Relaxed structures: Hf2MoGa5

One point defect at a time was put into Hf2MoGa5: Ga vacancy (next to 6 Ga, 4 Hf and 2 Mo); Mo vacancy; Ga-on-Mo antisite. The perfect cell has 32 atoms. Its lattice was held, and the atoms relaxed.

Hf2MoGa5 (I4/mmm), relaxed in r2SCAN:
{"group": "I4/mmm", "cell": {"a": 5.717, "c": 8.111}, "sites": [["Ga", "2b", 0, 0, 0.5], ["Ga", "8f", 0.25, 0.25, 0.25], ["Hf", "4c", 0, 0.5, 0], ["Mo", "2a", 0, 0, 0]]}

Hf2MoGa5 (I4/mmm), relaxed in PBEsol:
{"group": "I4/mmm", "cell": {"a": 5.694, "c": 8.041}, "sites": [["Ga", "2b", 0, 0, 0.5], ["Ga", "8f", 0.25, 0.25, 0.25], ["Hf", "4c", 0, 0.5, 0], ["Mo", "2a", 0, 0, 0]]}

A neutral Ga vacancy (next to 6 Ga, 4 Hf and 2 Mo) in Hf2MoGa5 (I4/mmm), 32-atom cell, relaxed in r2SCAN:
{"group": "C2/m", "cell": {"a": 18.125, "b": 8.085, "c": 8.085, "beta": 116.49}, "sites": [["Ga", "2a", 0, 0, 0], ["Ga", "2b", 0, 0.5, 0], ["Ga", "2c", 0, 0, 0.5], ["Ga", "4e", 0.25, 0.25, 0], ["Ga", "4f", 0.25, 0.25, 0.5], ["Ga", "4i", 0.1183, 0.5, 0.3775], ["Ga", "4i", 0.1225, 0, 0.8729], ["Ga", "4i", 0.2491, 0, 0.7475], ["Ga", "4i", 0.2497, 0.5, 0.7511], ["Ga", "8j", 0.001, 0.2615, 0.7448], ["Hf", "8j", 0.1241, 0.2511, 0.6253], ["Hf", "8j", 0.1249, 0.2494, 0.1277], ["Mo", "4i", 0.1243, 0, 0.3748], ["Mo", "4i", 0.1275, 0.5, 0.8832]]}

A neutral Ga vacancy (next to 6 Ga, 4 Hf and 2 Mo) in Hf2MoGa5 (I4/mmm), 32-atom cell, relaxed in PBEsol:
{"group": "C2/m", "cell": {"a": 17.985, "b": 8.052, "c": 8.052, "beta": 116.6}, "sites": [["Ga", "2a", 0, 0, 0], ["Ga", "2b", 0, 0.5, 0], ["Ga", "2c", 0, 0, 0.5], ["Ga", "4e", 0.25, 0.25, 0], ["Ga", "4f", 0.25, 0.25, 0.5], ["Ga", "4i", 0.1193, 0.5, 0.3774], ["Ga", "4i", 0.1224, 0, 0.8722], ["Ga", "4i", 0.2487, 0, 0.7468], ["Ga", "4i", 0.25, 0.5, 0.7511], ["Ga", "8j", 0.0009, 0.2618, 0.7448], ["Hf", "8j", 0.1239, 0.2523, 0.625], ["Hf", "8j", 0.1248, 0.2492, 0.1274], ["Mo", "4i", 0.1241, 0, 0.3748], ["Mo", "4i", 0.1277, 0.5, 0.8835]]}

A neutral Mo vacancy in Hf2MoGa5 (I4/mmm), 32-atom cell, relaxed in r2SCAN:
{"group": "I4/mmm", "cell": {"a": 8.085, "c": 16.222}, "sites": [["Ga", "4c", 0, 0.5, 0], ["Ga", "4e", 0, 0, 0.2459], ["Ga", "16n", 0, 0.2472, 0.3742], ["Ga", "16n", 0, 0.2566, 0.1254], ["Hf", "8f", 0.25, 0.25, 0.25], ["Hf", "8h", 0.2488, 0.2488, 0], ["Mo", "2b", 0, 0, 0.5], ["Mo", "4d", 0, 0.5, 0.25]]}

A neutral Mo vacancy in Hf2MoGa5 (I4/mmm), 32-atom cell, relaxed in PBEsol:
{"group": "I4/mmm", "cell": {"a": 8.052, "c": 16.081}, "sites": [["Ga", "4c", 0, 0.5, 0], ["Ga", "4e", 0, 0, 0.2468], ["Ga", "16n", 0, 0.2477, 0.3744], ["Ga", "16n", 0, 0.2558, 0.1254], ["Hf", "8f", 0.25, 0.25, 0.25], ["Hf", "8h", 0.2485, 0.2485, 0], ["Mo", "2b", 0, 0, 0.5], ["Mo", "4d", 0, 0.5, 0.25]]}

A neutral Ga-on-Mo antisite in Hf2MoGa5 (I4/mmm), 32-atom cell, relaxed in r2SCAN:
{"group": "I4/mmm", "cell": {"a": 8.085, "c": 16.222}, "sites": [["Ga", "2a", 0, 0, 0], ["Ga", "4c", 0, 0.5, 0], ["Ga", "4e", 0, 0, 0.243], ["Ga", "16n", 0, 0.2449, 0.3748], ["Ga", "16n", 0, 0.2645, 0.1279], ["Hf", "8f", 0.25, 0.25, 0.25], ["Hf", "8h", 0.244, 0.244, 0], ["Mo", "2b", 0, 0, 0.5], ["Mo", "4d", 0, 0.5, 0.25]]}

A neutral Ga-on-Mo antisite in Hf2MoGa5 (I4/mmm), 32-atom cell, relaxed in PBEsol:
{"group": "I4/mmm", "cell": {"a": 8.052, "c": 16.081}, "sites": [["Ga", "2a", 0, 0, 0], ["Ga", "4c", 0, 0.5, 0], ["Ga", "4e", 0, 0, 0.2434], ["Ga", "16n", 0, 0.2451, 0.375], ["Ga", "16n", 0, 0.2638, 0.1278], ["Hf", "8f", 0.25, 0.25, 0.25], ["Hf", "8h", 0.2442, 0.2442, 0], ["Mo", "2b", 0, 0, 0.5], ["Mo", "4d", 0, 0.5, 0.25]]}
